Relaxed structures: ZrTaNb6

In ZrTaNb6, every Nb atom was replaced by Ti, V, Mo or Hf. Each began in the structure of ZrTaNb6, and the atoms and the lattice relaxed within its symmetry.

ZrTaNb6 (Amm2), relaxed in PBEsol (our DFT code):
{"group": "Amm2", "cell": {"a": 4.63, "b": 6.627, "c": 9.391}, "sites": [["Nb", "2a", 0, 0, 0.508], ["Nb", "2b", 0.5, 0, 0.2524], ["Nb", "4d", 0, 0.2451, 0.2552], ["Nb", "4e", 0.5, 0.2379, 0.5044], ["Ta", "2b", 0.5, 0, 0.7587], ["Zr", "2a", 0, 0, 0.9997]]}

ZrTaNb6 (Amm2), relaxed in optB86b-vdW (VASP):
{"group": "Amm2", "cell": {"a": 4.644, "b": 6.661, "c": 9.446}, "sites": [["Nb", "2a", 0, 0, 0.5081], ["Nb", "2b", 0.5, 0, 0.252], ["Nb", "4d", 0, 0.2446, 0.2551], ["Nb", "4e", 0.5, 0.2372, 0.5045], ["Ta", "2b", 0.5, 0, 0.7594], ["Zr", "2a", 0, 0, 0.9993]]}

ZrTaNb6 (Amm2), relaxed in OFR2 (VASP):
{"group": "Amm2", "cell": {"a": 4.624, "b": 6.664, "c": 9.449}, "sites": [["Nb", "2a", 0, 0, 0.5081], ["Nb", "2b", 0.5, 0, 0.2517], ["Nb", "4d", 0, 0.2444, 0.255], ["Nb", "4e", 0.5, 0.2359, 0.5046], ["Ta", "2b", 0.5, 0, 0.76], ["Zr", "2a", 0, 0, 0.999]]}

ZrTaNb6 (Amm2), relaxed in r2SCAN+SOC (our DFT code):
{"group": "Amm2", "cell": {"a": 4.644, "b": 6.72, "c": 9.527}, "sites": [["Nb", "2a", 0, 0, 0.5088], ["Nb", "2b", 0.5, 0, 0.2515], ["Nb", "4d", 0, 0.2434, 0.2549], ["Nb", "4e", 0.5, 0.2345, 0.5048], ["Ta", "2b", 0.5, 0, 0.7608], ["Zr", "2a", 0, 0, 0.9975]]}

ZrTaNb6 (Amm2), relaxed in HSE06 (our DFT code):
{"group": "Amm2", "cell": {"a": 4.601, "b": 6.74, "c": 9.506}, "sites": [["Nb", "2a", 0, 0, 0.5088], ["Nb", "2b", 0.5, 0, 0.251], ["Nb", "4d", 0, 0.2423, 0.2542], ["Nb", "4e", 0.5, 0.2301, 0.5058], ["Ta", "2b", 0.5, 0, 0.7637], ["Zr", "2a", 0, 0, 0.9946]]}

ZrTaNb6 (Amm2), relaxed in HSEsol (our DFT code):
{"group": "Amm2", "cell": {"a": 4.575, "b": 6.681, "c": 9.42}, "sites": [["Nb", "2a", 0, 0, 0.5085], ["Nb", "2b", 0.5, 0, 0.2513], ["Nb", "4d", 0, 0.243, 0.2542], ["Nb", "4e", 0.5, 0.2323, 0.5057], ["Ta", "2b", 0.5, 0, 0.7626], ["Zr", "2a", 0, 0, 0.9956]]}

ZrTaTi6 (Amm2), relaxed in PBEsol (our DFT code):
{"group": "Amm2", "cell": {"a": 4.492, "b": 6.353, "c": 9.789}, "sites": [["Ta", "2b", 0.5, 0, 0.7397], ["Ti", "2a", 0, 0, 0.5489], ["Ti", "2b", 0.5, 0, 0.2172], ["Ti", "4d", 0, 0.2344, 0.2849], ["Ti", "4e", 0.5, 0.2282, 0.4723], ["Zr", "2a", 0, 0, 0.0179]]}

ZrTaTi6 (Amm2), relaxed in r2SCAN+SOC (our DFT code):
{"group": "Amm2", "cell": {"a": 4.613, "b": 6.262, "c": 10.006}, "sites": [["Ta", "2b", 0.5, 0, 0.7365], ["Ti", "2a", 0, 0, 0.5495], ["Ti", "2b", 0.5, 0, 0.2164], ["Ti", "4d", 0, 0.2341, 0.2873], ["Ti", "4e", 0.5, 0.228, 0.4701], ["Zr", "2a", 0, 0, 0.0209]]}

ZrTaTi6 (Amm2), relaxed in HSE06 (our DFT code):
{"group": "Amm2", "cell": {"a": 4.613, "b": 6.224, "c": 10.045}, "sites": [["Ta", "2b", 0.5, 0, 0.736], ["Ti", "2a", 0, 0, 0.5512], ["Ti", "2b", 0.5, 0, 0.2143], ["Ti", "4d", 0, 0.2325, 0.2899], ["Ti", "4e", 0.5, 0.2268, 0.4674], ["Zr", "2a", 0, 0, 0.022]]}

ZrTaTi6 (Amm2), relaxed in HSEsol (our DFT code):
{"group": "Amm2", "cell": {"a": 4.569, "b": 6.174, "c": 9.958}, "sites": [["Ta", "2b", 0.5, 0, 0.7362], ["Ti", "2a", 0, 0, 0.5512], ["Ti", "2b", 0.5, 0, 0.2143], ["Ti", "4d", 0, 0.2324, 0.2897], ["Ti", "4e", 0.5, 0.2268, 0.4677], ["Zr", "2a", 0, 0, 0.0216]]}

ZrTaV6 (Amm2), relaxed in PBEsol (our DFT code):
{"group": "Amm2", "cell": {"a": 4.297, "b": 6.244, "c": 8.754}, "sites": [["Ta", "2b", 0.5, 0, 0.7529], ["V", "2a", 0, 0, 0.5019], ["V", "2b", 0.5, 0, 0.259], ["V", "4d", 0, 0.2362, 0.2622], ["V", "4e", 0.5, 0.2225, 0.4963], ["Zr", "2a", 0, 0, 0.0072]]}

ZrTaV6 (Amm2), relaxed in r2SCAN+SOC (our DFT code):
{"group": "Amm2", "cell": {"a": 4.321, "b": 6.297, "c": 8.869}, "sites": [["Ta", "2b", 0.5, 0, 0.754], ["V", "2a", 0, 0, 0.5024], ["V", "2b", 0.5, 0, 0.2583], ["V", "4d", 0, 0.2356, 0.263], ["V", "4e", 0.5, 0.2182, 0.4954], ["Zr", "2a", 0, 0, 0.0066]]}

ZrTaV6 (Amm2), relaxed in HSE06 (our DFT code):
{"group": "Amm2", "cell": {"a": 4.343, "b": 6.216, "c": 8.953}, "sites": [["Ta", "2b", 0.5, 0, 0.7565], ["V", "2a", 0, 0, 0.4997], ["V", "2b", 0.5, 0, 0.261], ["V", "4d", 0, 0.2285, 0.2659], ["V", "4e", 0.5, 0.2064, 0.4929], ["Zr", "2a", 0, 0, 0.0031]]}

ZrTaV6 (Amm2), relaxed in HSEsol (our DFT code):
{"group": "Amm2", "cell": {"a": 4.299, "b": 6.186, "c": 8.837}, "sites": [["Ta", "2b", 0.5, 0, 0.7565], ["V", "2a", 0, 0, 0.4996], ["V", "2b", 0.5, 0, 0.2605], ["V", "4d", 0, 0.2296, 0.2653], ["V", "4e", 0.5, 0.2071, 0.4935], ["Zr", "2a", 0, 0, 0.0037]]}

ZrTaMo6 (Amm2), relaxed in PBEsol (our DFT code):
{"group": "Amm2", "cell": {"a": 4.486, "b": 6.372, "c": 9.021}, "sites": [["Mo", "2a", 0, 0, 0.5056], ["Mo", "2b", 0.5, 0, 0.256], ["Mo", "4d", 0, 0.2465, 0.2545], ["Mo", "4e", 0.5, 0.2436, 0.5046], ["Ta", "2b", 0.5, 0, 0.754], ["Zr", "2a", 0, 0, 0.0041]]}

ZrTaMo6 (Amm2), relaxed in r2SCAN+SOC (our DFT code):
{"group": "Amm2", "cell": {"a": 4.523, "b": 6.418, "c": 9.079}, "sites": [["Mo", "2a", 0, 0, 0.506], ["Mo", "2b", 0.5, 0, 0.2557], ["Mo", "4d", 0, 0.2463, 0.2545], ["Mo", "4e", 0.5, 0.2429, 0.5046], ["Ta", "2b", 0.5, 0, 0.7543], ["Zr", "2a", 0, 0, 0.0037]]}

ZrTaMo6 (Amm2), relaxed in HSE06 (our DFT code):
{"group": "Amm2", "cell": {"a": 4.51, "b": 6.391, "c": 9.036}, "sites": [["Mo", "2a", 0, 0, 0.5062], ["Mo", "2b", 0.5, 0, 0.2549], ["Mo", "4d", 0, 0.246, 0.2543], ["Mo", "4e", 0.5, 0.2425, 0.5049], ["Ta", "2b", 0.5, 0, 0.755], ["Zr", "2a", 0, 0, 0.0035]]}

ZrTaMo6 (Amm2), relaxed in HSEsol (our DFT code):
{"group": "Amm2", "cell": {"a": 4.48, "b": 6.349, "c": 8.98}, "sites": [["Mo", "2a", 0, 0, 0.5061], ["Mo", "2b", 0.5, 0, 0.255], ["Mo", "4d", 0, 0.2461, 0.2543], ["Mo", "4e", 0.5, 0.2429, 0.5049], ["Ta", "2b", 0.5, 0, 0.7549], ["Zr", "2a", 0, 0, 0.0036]]}

ZrTaHf6 (Amm2), unstable to distortion according to a learned potential, relaxed in PBEsol (our DFT code):
{"group": "Amm2", "cell": {"a": 4.651, "b": 7.799, "c": 9.334}, "sites": [["Hf", "2a", 0, 0, 0.4567], ["Hf", "2b", 0.5, 0, 0.2476], ["Hf", "4d", 0, 0.215, 0.7421], ["Hf", "4e", 0.5, 0.2205, 0.5177], ["Ta", "2b", 0.5, 0, 0.8015], ["Zr", "2a", 0, 0, 0.0125]]}

ZrTaHf6 (Amm2), unstable to distortion according to a learned potential, relaxed in optB86b-vdW (VASP):
{"group": "Amm2", "cell": {"a": 4.67, "b": 7.837, "c": 9.379}, "sites": [["Hf", "2a", 0, 0, 0.4563], ["Hf", "2b", 0.5, 0, 0.2475], ["Hf", "4d", 0, 0.215, 0.7419], ["Hf", "4e", 0.5, 0.2204, 0.5178], ["Ta", "2b", 0.5, 0, 0.8019], ["Zr", "2a", 0, 0, 0.0128]]}

ZrTaHf6 (Amm2), unstable to distortion according to a learned potential, relaxed in OFR2 (VASP):
{"group": "Amm2", "cell": {"a": 4.656, "b": 7.835, "c": 9.362}, "sites": [["Hf", "2a", 0, 0, 0.4574], ["Hf", "2b", 0.5, 0, 0.2477], ["Hf", "4d", 0, 0.2152, 0.7425], ["Hf", "4e", 0.5, 0.2203, 0.5172], ["Ta", "2b", 0.5, 0, 0.8009], ["Zr", "2a", 0, 0, 0.0126]]}

ZrTaHf6 (Amm2), unstable to distortion according to a learned potential, relaxed in r2SCAN+SOC (our DFT code):
{"group": "Amm2", "cell": {"a": 4.699, "b": 7.872, "c": 9.445}, "sites": [["Hf", "2a", 0, 0, 0.4578], ["Hf", "2b", 0.5, 0, 0.248], ["Hf", "4d", 0, 0.2152, 0.7424], ["Hf", "4e", 0.5, 0.2199, 0.5174], ["Ta", "2b", 0.5, 0, 0.8009], ["Zr", "2a", 0, 0, 0.0117]]}

ZrTaHf6 (Amm2), unstable to distortion according to a learned potential, relaxed in HSE06 (our DFT code):
{"group": "Amm2", "cell": {"a": 4.713, "b": 7.921, "c": 9.515}, "sites": [["Hf", "2a", 0, 0, 0.458], ["Hf", "2b", 0.5, 0, 0.249], ["Hf", "4d", 0, 0.215, 0.7422], ["Hf", "4e", 0.5, 0.2208, 0.5175], ["Ta", "2b", 0.5, 0, 0.8019], ["Zr", "2a", 0, 0, 0.0098]]}

ZrTaHf6 (Amm2), unstable to distortion according to a learned potential, relaxed in HSEsol (our DFT code):
{"group": "Amm2", "cell": {"a": 4.673, "b": 7.827, "c": 9.429}, "sites": [["Hf", "2a", 0, 0, 0.4574], ["Hf", "2b", 0.5, 0, 0.2485], ["Hf", "4d", 0, 0.2148, 0.7418], ["Hf", "4e", 0.5, 0.2203, 0.5179], ["Ta", "2b", 0.5, 0, 0.8023], ["Zr", "2a", 0, 0, 0.0105]]}

ZrTaV6 (Amm2), held on the lattice of ZrTaNb6, relaxed in r2SCAN (our DFT code):
{"group": "Amm2", "cell": {"a": 4.64, "b": 6.722, "c": 9.532}, "sites": [["Ta", "2b", 0.5, 0, 0.756], ["V", "2a", 0, 0, 0.492], ["V", "2b", 0.5, 0, 0.2693], ["V", "4d", 0, 0.2262, 0.2762], ["V", "4e", 0.5, 0.2016, 0.4824], ["Zr", "2a", 0, 0, 0.0036]]}

ZrTaV6 (Amm2), held on the lattice of ZrTaNb6, relaxed in PBEsol (our DFT code):
{"group": "Amm2", "cell": {"a": 4.63, "b": 6.627, "c": 9.391}, "sites": [["Ta", "2b", 0.5, 0, 0.7556], ["V", "2a", 0, 0, 0.492], ["V", "2b", 0.5, 0, 0.2697], ["V", "4d", 0, 0.2292, 0.2737], ["V", "4e", 0.5, 0.2046, 0.4847], ["Zr", "2a", 0, 0, 0.004]]}

ZrTaV6 (Amm2), held on the lattice of ZrTaNb6, relaxed in r2SCAN+SOC (our DFT code):
{"group": "Amm2", "cell": {"a": 4.644, "b": 6.719, "c": 9.528}, "sites": [["Ta", "2b", 0.5, 0, 0.756], ["V", "2a", 0, 0, 0.4922], ["V", "2b", 0.5, 0, 0.2693], ["V", "4d", 0, 0.2259, 0.2759], ["V", "4e", 0.5, 0.2016, 0.4826], ["Zr", "2a", 0, 0, 0.0034]]}

ZrTaV6 (Amm2), held on the lattice of ZrTaNb6, relaxed in HSE06 (our DFT code):
{"group": "Amm2", "cell": {"a": 4.604, "b": 6.739, "c": 9.5}, "sites": [["Ta", "2b", 0.5, 0, 0.755], ["V", "2a", 0, 0, 0.49], ["V", "2b", 0.5, 0, 0.2704], ["V", "4d", 0, 0.219, 0.2806], ["V", "4e", 0.5, 0.1971, 0.4787], ["Zr", "2a", 0, 0, 0.0039]]}

ZrTaV6 (Amm2), held on the lattice of ZrTaNb6, relaxed in HSEsol (our DFT code):
{"group": "Amm2", "cell": {"a": 4.576, "b": 6.679, "c": 9.42}, "sites": [["Ta", "2b", 0.5, 0, 0.7546], ["V", "2a", 0, 0, 0.49], ["V", "2b", 0.5, 0, 0.2706], ["V", "4d", 0, 0.219, 0.2801], ["V", "4e", 0.5, 0.1978, 0.4792], ["Zr", "2a", 0, 0, 0.0042]]}
